Relaxed structures: Ga2TeSe

In Ga2TeSe, one Te atom in 9 (site 2 of 3) was replaced by Br, Sb or I. All runs used one cell of 36 atoms, in which the atoms and the lattice relaxed.

Ga2TeSe (Cm), relaxed in PBE+D3(BJ) (VASP):
{"group": "Cm", "cell": {"a": 16.866, "b": 3.952, "c": 10.126, "beta": 104.32}, "sites": [["Ga", "2a", 0.0709, 0.5, 0.084], ["Ga", "2a", 0.1383, 0, 0.4318], ["Ga", "2a", 0.2418, 0, 0.301], ["Ga", "2a", 0.2544, 0.5, 0.6988], ["Ga", "2a", 0.3575, 0.5, 0.5669], ["Ga", "2a", 0.4404, 0, 0.9123], ["Se", "2a", 0.16, 0, 0.0616], ["Se", "2a", 0.1603, 0, 0.6814], ["Se", "2a", 0.3355, 0.5, 0.3173], ["Te", "2a", 0.0353, 0.5, 0.3308], ["Te", "2a", 0.3434, 0.5, 0.9557], ["Te", "2a", 0.4623, 0, 0.6583]]}

Br substituting for Te (site 2 of 3) in Ga2TeSe (Cm), 1 in 9, relaxed in PBE+D3(BJ) (VASP):
36
Lattice="2.6569 0 -9.7263 -8.3461 6.003 -0.1672 8.3461 6.003 0.1672" pbc="T T T"
Se -3.104 6.031 -9.247
Se 5.198 4.002 -9.077
Se 5.242 7.976 -9.08
Ga 3.664 2.003 -8.887
Ga 3.664 6.001 -8.887
Ga 3.76 10.005 -8.907
Ga -2.363 6 -6.879
Se -0.848 4.002 -6.708
Ga 5.934 4.002 -6.711
Se -0.866 8.039 -6.696
Ga 5.984 8.007 -6.712
Te 2.394 1.993 -6.498
Te 2.394 6.011 -6.498
Se 7.48 5.968 -6.529
Te 2.423 10.005 -6.529
Ga -4.492 6 -5.665
Ga 3.82 4.002 -5.484
Ga 3.854 8.007 -5.497
Ga -1.192 4.002 -4.267
Ga -1.357 7.888 -4.299
Ga 6.989 6.119 -4.132
Te 0.295 1.959 -3.342
Te 0.295 6.045 -3.342
Br -0.028 10.005 -3.329
Se -4.87 5.952 -3.223
Se 3.477 8.055 -3.055
Ga -3.307 4.002 -3.034
Se 3.436 4.002 -3.037
Ga -3.433 8 -2.986
Ga 4.913 6.008 -2.819
Ga -0.746 2.002 -0.863
Ga -0.746 6.002 -0.863
Ga -0.829 10.005 -0.718
Te -2.482 4.002 -0.496
Te -2.537 7.966 -0.472
Te 5.809 6.041 -0.305

Sb substituting for Te (site 2 of 3) in Ga2TeSe (Cm), 1 in 9, spin-polarized, relaxed in PBE+D3(BJ) (VASP):
36
Lattice="2.5964 0 -9.8269 -8.2197 5.9654 -0.1876 8.2197 5.9654 0.1876" pbc="T T T"
Se -3.139 5.958 -9.338
Se 5.081 7.961 -9.151
Se 5.11 3.977 -9.143
Ga 3.552 1.994 -8.969
Ga 3.552 5.96 -8.969
Ga 3.495 9.942 -8.96
Ga -2.423 5.959 -6.977
Ga 5.831 3.977 -6.776
Se -0.899 7.93 -6.762
Ga 5.796 7.96 -6.789
Se -0.903 3.977 -6.744
Te 2.282 1.997 -6.57
Te 2.282 5.957 -6.57
Se 7.321 5.989 -6.574
Te 2.247 9.942 -6.54
Ga -4.513 5.96 -5.74
Ga 3.707 7.959 -5.552
Ga 3.737 3.977 -5.545
Ga -1.22 3.977 -4.305
Ga -1.102 7.989 -4.309
Ga 7.118 5.931 -4.122
Sb 0.36 9.942 -3.369
Te 0.277 2.013 -3.345
Te 0.277 5.941 -3.345
Se -4.815 5.964 -3.298
Se 3.462 3.977 -3.099
Se 3.404 7.956 -3.11
Ga -3.31 3.977 -3.049
Ga -3.233 7.957 -3.043
Ga 4.987 5.963 -2.856
Ga -0.776 1.989 -0.869
Ga -0.776 5.965 -0.869
Ga -0.731 9.942 -0.944
Te -2.528 3.977 -0.504
Te -2.496 7.963 -0.482
Te 5.723 5.956 -0.295

I substituting for Te (site 2 of 3) in Ga2TeSe (Cm), 1 in 9, relaxed in PBE+D3(BJ) (VASP):
36
Lattice="2.6284 0 -9.7358 -8.3699 5.9926 -0.1984 8.3699 5.9926 0.1984" pbc="T T T"
Se -3.18 6.001 -9.29
Se 5.187 3.995 -9.074
Se 5.19 7.982 -9.091
Ga 3.63 2.008 -8.9
Ga 3.63 5.982 -8.9
Ga 3.691 9.988 -8.873
Ga -2.405 5.99 -6.929
Se -0.886 3.995 -6.738
Ga 5.919 3.995 -6.703
Se -0.899 8.026 -6.736
Ga 5.965 7.993 -6.731
Te 2.374 1.989 -6.505
Te 2.374 6.001 -6.505
Se 7.471 5.957 -6.538
Te 2.411 9.988 -6.489
Ga -4.518 6.004 -5.677
Ga 3.8 3.995 -5.482
Ga 3.852 7.978 -5.479
Ga -1.215 3.995 -4.292
Ga -1.383 7.819 -4.331
Ga 6.987 6.164 -4.133
Te 0.301 1.988 -3.358
Te 0.301 6.002 -3.358
I 0.137 9.988 -3.297
Se -4.889 5.945 -3.234
Ga -3.326 3.995 -3.05
Se 3.417 3.995 -3.033
Ga -3.449 7.996 -3.001
Se 3.481 8.037 -3.036
Ga 4.921 5.987 -2.802
Ga -0.739 2.012 -0.879
Ga -0.739 5.978 -0.879
Ga -0.876 9.988 -0.638
Te -2.495 3.995 -0.515
Te -2.549 7.933 -0.485
Te 5.821 6.05 -0.286
